Relaxed structures: AlB3N4

Biaxial strain was applied to AlB3N4 in the (001) plane. Positive strain is tensile. Indices refer to the conventional cell of the ordered crystal (C2/m). The atoms and the rest of the lattice relaxed, so that the only stress is the imposed one.

AlB3N4 (C2/m), unstable to distortion according to a learned potential, relaxed in rVV10:
{"group": "C2/m", "cell": {"a": 9.136, "b": 5.27, "c": 6.718, "beta": 112.78}, "sites": [["Al", "4i", 0.1716, 0, 0.3726], ["B", "4i", 0.1469, 0.5, 0.2469], ["B", "8j", 0.1057, 0.2434, 0.7517], ["N", "4i", 0.0208, 0.5, 0.7526], ["N", "4i", 0.0369, 0, 0.7642], ["N", "8j", 0.2451, 0.2709, 0.2808]]}

AlB3N4 (C2/m), +0.5% biaxial strain in the (001) plane, relaxed in rVV10:
{"group": "C2/m", "cell": {"a": 9.18, "b": 5.296, "c": 6.73, "beta": 112.94}, "sites": [["Al", "4i", 0.1716, 0, 0.3646], ["B", "4i", 0.1482, 0.5, 0.2472], ["B", "8j", 0.1048, 0.2432, 0.7515], ["N", "4i", 0.0196, 0.5, 0.7519], ["N", "4i", 0.0364, 0, 0.7632], ["N", "8j", 0.2455, 0.2715, 0.2782]]}

AlB3N4 (C2/m), +1% biaxial strain in the (001) plane, relaxed in rVV10:
{"group": "C2/m", "cell": {"a": 9.226, "b": 5.323, "c": 6.759, "beta": 113.07}, "sites": [["Al", "4i", 0.1713, 0, 0.3535], ["B", "4i", 0.1502, 0.5, 0.2479], ["B", "8j", 0.1035, 0.243, 0.7514], ["N", "4i", 0.018, 0.5, 0.7512], ["N", "4i", 0.0356, 0, 0.7624], ["N", "8j", 0.2463, 0.2722, 0.275]]}

AlB3N4 (C2/m), +1% biaxial strain in the (001) plane, other dimensions held, relaxed in rVV10:
{"group": "C2/m", "cell": {"a": 9.227, "b": 5.323, "c": 6.727, "beta": 112.99}, "sites": [["Al", "4i", 0.1717, 0, 0.355], ["B", "4i", 0.1502, 0.5, 0.2473], ["B", "8j", 0.1033, 0.2429, 0.7517], ["N", "4i", 0.0178, 0.5, 0.7517], ["N", "4i", 0.0353, 0, 0.7625], ["N", "8j", 0.2464, 0.2721, 0.275]]}
